Relaxed structures: BiI3

In a sheet of BiI3, every Bi atom was replaced by As, Y or Sb. Each began in the structure of BiI3, and the atoms and the in-plane lattice relaxed within its symmetry.

A sheet of YI3, held on the lattice of BiI3, relaxed in PBE (GPAW):
8
Lattice="7.8312 0 0 -3.9156 6.782 0 0 0 16.618" pbc="T T F"
I 4.974 0 6.552
I 1.429 2.474 6.552
I -2.487 4.308 6.552
Y 3.916 2.261 8.309
Y 0 4.521 8.309
I 2.857 0 10.066
I -1.429 2.474 10.066
I 2.487 4.308 10.066
